Relaxed structures: Sn2Ge5Si5

One point defect at a time was put into Sn2Ge5Si5: Ge vacancy (site 1 of 5); Si-on-Ge antisite (site 2 of 5); Ge vacancy (site 5 of 5). The perfect cell has 36 atoms. Its lattice was held, and the atoms relaxed.

A neutral Ge vacancy (site 1 of 5) in Sn2Ge5Si5 (P3m1), 36-atom cell, spin-polarized, relaxed in PBE (GPAW):
{"group": "P31m", "cell": {"a": 7.094, "c": 20.071}, "sites": [["Ge", "1a", 0, 0, 0.9694], ["Ge", "2b", "1/3", "2/3", 0.0777], ["Ge", "2b", "1/3", "2/3", 0.9531], ["Ge", "3c", 0, 0.666, 0.4185], ["Ge", "3c", 0, 0.6673, 0.2936], ["Ge", "3c", 0, 0.6703, 0.7969], ["Si", "1a", 0, 0, 0.4576], ["Si", "2b", "1/3", "2/3", 0.4579], ["Si", "3c", 0, 0.3095, 0.1048], ["Si", "3c", 0, 0.3338, 0.6395], ["Si", "3c", 0, 0.3341, 0.7577], ["Si", "3c", 0, 0.6719, 0.9194], ["Sn", "1a", 0, 0, 0.5897], ["Sn", "2b", "1/3", "2/3", 0.5895], ["Sn", "3c", 0, 0.3312, 0.2364]]}

A neutral Si-on-Ge antisite (site 2 of 5) in Sn2Ge5Si5 (P3m1), 36-atom cell, relaxed in PBE (GPAW):
{"group": "P31m", "cell": {"a": 7.094, "c": 20.071}, "sites": [["Ge", "1a", 0, 0, 0.4185], ["Ge", "1a", 0, 0, 0.7929], ["Ge", "2b", "1/3", "2/3", 0.2967], ["Ge", "2b", "1/3", "2/3", 0.4203], ["Ge", "2b", "1/3", "2/3", 0.7929], ["Ge", "3c", 0, 0.3336, 0.9518], ["Ge", "3c", 0, 0.3337, 0.0766], ["Si", "1a", 0, 0, 0.2971], ["Si", "1a", 0, 0, 0.9142], ["Si", "2b", "1/3", "2/3", 0.9141], ["Si", "3c", 0, 0.3327, 0.4579], ["Si", "3c", 0, 0.6663, 0.6373], ["Si", "3c", 0, 0.6666, 0.7547], ["Si", "3c", 0, 0.6673, 0.1145], ["Sn", "3c", 0, 0.3328, 0.5885], ["Sn", "3c", 0, 0.6716, 0.245]]}

A neutral Ge vacancy (site 5 of 5) in Sn2Ge5Si5 (P3m1), 36-atom cell, spin-polarized, relaxed in PBE (GPAW):
{"group": "P31m", "cell": {"a": 7.094, "c": 20.071}, "sites": [["Ge", "1a", 0, 0, 0.053], ["Ge", "2b", "1/3", "2/3", 0.0756], ["Ge", "2b", "1/3", "2/3", 0.9511], ["Ge", "3c", 0, 0.6643, 0.2948], ["Ge", "3c", 0, 0.6661, 0.4198], ["Ge", "3c", 0, 0.6704, 0.799], ["Si", "1a", 0, 0, 0.4589], ["Si", "2b", "1/3", "2/3", 0.4591], ["Si", "3c", 0, 0.3247, 0.1075], ["Si", "3c", 0, 0.3333, 0.7588], ["Si", "3c", 0, 0.3341, 0.6406], ["Si", "3c", 0, 0.6819, 0.9212], ["Sn", "1a", 0, 0, 0.5911], ["Sn", "2b", "1/3", "2/3", 0.5909], ["Sn", "3c", 0, 0.3289, 0.239]]}
